Computed properties of WTa2S2Se4 (Cm)

This crystal was modelled from WMo2S2Se4 (Cm; itself made from MoSe2 by substitution) by replacing Mo by Ta.

How was it computed?
r2SCAN+D3(BJ): meta-GGA DFT (our DFT code), gave the structure
HSE06+D3(BJ): hybrid DFT (our DFT code), relaxed for itself
rVV10: plane-wave DFT (our DFT code), relaxed for itself

Computing times, on virtual CPUs of a shared AMD EPYC server
Method | k-points | One run
r2SCAN+D3(BJ) (our DFT code) | 9×4×9 | 3.4 min on 1 CPU
rVV10 (our DFT code) | 9×4×9 | 2 min on 1 CPU
r2SCAN (our DFT code) | 9×4×9 | 2 min on 1 CPU
MS0 (VASP) | 9×4×9 | not given
HSE06+D3(BJ) (our DFT code) | 9×4×9 | 1.7 min on 8 CPUs
One run is the wall time to compute the 9-atom cell from scratch, at fixed geometry with those k-points, plus any analysis of its bands, orbitals and charges, which differs between methods.

Spin-orbit coupling is left out of the properties listed below, though the crystal holds W. The formation energy's elemental references include the S8 molecule. HSE06+D3(BJ) (our DFT code): In tests on layered crystals, this functional made a layer's own lattice about 1% too small, and put the layers about 3% too close.

Where are the atoms?
The crystal is monoclinic (Cm). Its primitive cell in POSCAR format:
WTa2S2Se4
1.0
3.3572 0 0
0 -7.4181 -0.059
-1.6786 3.0337 -7.447
S Se Ta W
2 4 2 1
Direct
0.6061 0.9685 0.2121
0.4995 0.2421 0.999
0.2754 0.2968 0.5508
0.1644 0.5833 0.3288
0.9517 0.6344 0.9033
0.835 0.9373 0.67
0.7868 0.5735 0.5735
0.1031 0.2057 0.2061
0.4455 0.89 0.8909

What does the calculation predict?
Property | Method and value
Band gap (eV) | r2SCAN+D3(BJ) gives 0.13, HSE06+D3(BJ) gives 0.23, rVV10 gives 0.05
Formation energy (eV/atom) | r2SCAN+D3(BJ) gives −0.962, HSE06+D3(BJ) gives −0.979, rVV10 gives −0.796
Volume per atom (Å³) | r2SCAN+D3(BJ) gives 20.67, HSE06+D3(BJ) gives 19.22, rVV10 gives 21.40
Bulk modulus (GPa) | rVV10 gives 51
Shear modulus (GPa) | rVV10 gives 29

What is known of its stability?
At 0 K, r2SCAN+D3(BJ) finds no imaginary vibration at the zone centre.